Computed properties of In3BN4 (P-6m2)

In3BN4 was derived from Al3BN4 (P-6m2; itself made from AlN by substitution) by replacing Al by In.

r2SCAN: meta-GGA DFT (VASP), gave the structure
RPA@r2SCAN: random-phase approximation (VASP), at the r2SCAN geometry
PET-OMAD-S: machine-learned potential, relaxed for itself

Computing times, on virtual CPUs of a shared Intel Xeon server
Method | k-points | One run
r2SCAN (VASP) | 13×13×5 | not given
r2SCAN (GPAW) | 13×13×5 | 3.5 min on 8 CPUs
LAK (VASP) | 13×13×5 | not given
HSEsol (VASP) | 8×8×3 | not given
HSE06 (VASP) | 8×8×3 | not given
RPA@r2SCAN (VASP) | n/a | not given
PET-OMAD-S | n/a | under 1 s on 1 CPU
One run is the wall time to compute the 8-atom cell from scratch, at fixed geometry with those k-points, plus any analysis of its bands, orbitals and charges, which differs between methods. The RPA's time for a cell covers about twenty starts of its program, on the primitive cell and several k-meshes, which count as one run.

A machine-learned potential finds that this structure, once disturbed, distorts and gains at least 521 meV per atom. The RPA's numerical error is about 5 meV per atom in a crystal with a clear gap and 15 in one without, or at times three times that, so it doesn't resolve smaller differences. The density of states is a broadened average over interpolated bands, and can be 20% or more from the value at the Fermi level itself.

Method | Formation energy (eV/atom) | Volume per atom (Å³) | Density of states at E_F (states/eV per atom)
r2SCAN | 0.466 | 13.49 | 0.19
RPA@r2SCAN | 0.560 | n/a | n/a
PET-OMAD-S | 0.498 | 13.46 | n/a

It has no band gap in r2SCAN, and the states at the Fermi level are mainly N p.

At 0 K, PET-OMAD-S finds it unstable, with imaginary vibration at the zone centre (down to 405i cm⁻¹). In r2SCAN it is unstable against its elements.

The crystal is hexagonal (P-6m2). Its primitive cell in fractional coordinates:
a, b, c = 3.675, 3.675, 9.228 Å; α, β, γ = 90°, 90°, 120°
B 0 0 0.5
N 0 0 0.6865
N 0.3333 0.6667 0
N 0 0 0.3135
N 0.3333 0.6667 0.5
In 0 0 0
In 0.3333 0.6667 0.7235
In 0.3333 0.6667 0.2765